Trigonal FeNiTe from first principles

The starting structure is a calculated one from the Alexandria database (agm001036768).

How was it computed?
VASP relaxed the cell in rev-vdW-DF2, with PBE PAW potentials (Fe, Ni, Te), a 450 eV cutoff, Gaussian smearing of 0.1 eV. That geometry also served for the hybrid HSE06+D3(BJ) (VASP).

Computing times, on virtual CPUs of a shared Intel Xeon server
Method | k-points | One run
rev-vdW-DF2 (VASP) | 12×12×5 | not given
r2SCAN+rVV10 (VASP) | 12×12×5 | not given
HSE06+D3(BJ) (VASP) | 12×12×6 | not given
PBEsol+DMFT (w2dynamics) | 14×14×6 | 13 min on 8 CPUs
One run is the wall time to compute the 6-atom cell from scratch, at fixed geometry with those k-points, plus any analysis of its bands, orbitals and charges, which differs between methods. HSE06+D3(BJ) (VASP) takes its exact exchange from every second k-point along each axis. DMFT's k-points and times are for primitive cells, which can have fewer atoms, and one run covers its bands and all the iterations of its loop.

The anisotropy is the energy with the spins across an axis, as a mean over such directions, less that with them along it. Here that axis is the crystal's main axis of symmetry. It is the spin-orbit part alone, with no dipolar or shape energy, for a perfectly ordered crystal at 0 K, from the magnetic force theorem on a finer k-mesh than the one listed (in the first method, 19×19×9). In tests on 17 metals, PBEsol gave the measured sign for 16, but came within a factor of two for only 10. A semiconductor whose gap it closes can get the wrong sign, as MnTe did. HSE06+D3(BJ) tends to make a metal's bands too wide and its moments too large, so a GGA is often nearer to measurement. Bulk FeNiTe was computed with parallel spins. At its relaxed geometry under rev-vdW-DF2, the lower of two antiparallel starts ends within 15 meV per magnetic atom, so the true order is left open.

Where are the atoms?
The crystal is trigonal (P-3m1). Its primitive cell in extended XYZ format, in Å:
6
Lattice="4.0013 0 0 -2.0006 3.4652 0 0 0 7.6104" pbc="T T T"
Fe 0 2.31 0.375
Fe 2.001 1.155 7.236
Ni 0 0 1.234
Ni 0 0 6.377
Te 0 2.31 5.333
Te 2.001 1.155 2.278

What does the calculation predict?
Property | rev-vdW-DF2 | HSE06+D3(BJ)
Formation energy (eV/atom) | −0.087 | n/a
Spin moment per atom (μB) | 0.85 | 1.18
Volume per atom (Å³) | 17.59 | n/a
Magnetocrystalline anisotropy (positive for an easy axis), in meV/atom | 0.002 | n/a

It has no band gap in rev-vdW-DF2, and the states at the Fermi level are mainly Fe d and Ni d. It has none in HSE06+D3(BJ) either. LDA in the program GPAW has no result, as it didn't converge within the allowed steps. Dynamical mean-field theory (PBEsol+DMFT in w2dynamics; U = 6.6 eV and J = 0.82 eV on Fe d; U = 8.5 eV and J = 0.93 eV on Ni d; a static U of 2 eV on Te p) describes the paramagnet at 600 K. Such results depend on U and J, and some true Mott insulators stay metals. The paramagnet is a bad metal, in which d electrons of Fe scatter too strongly to form quasiparticles, so it has no mass enhancement. It has unscreened d moments of up to 2.3 μB.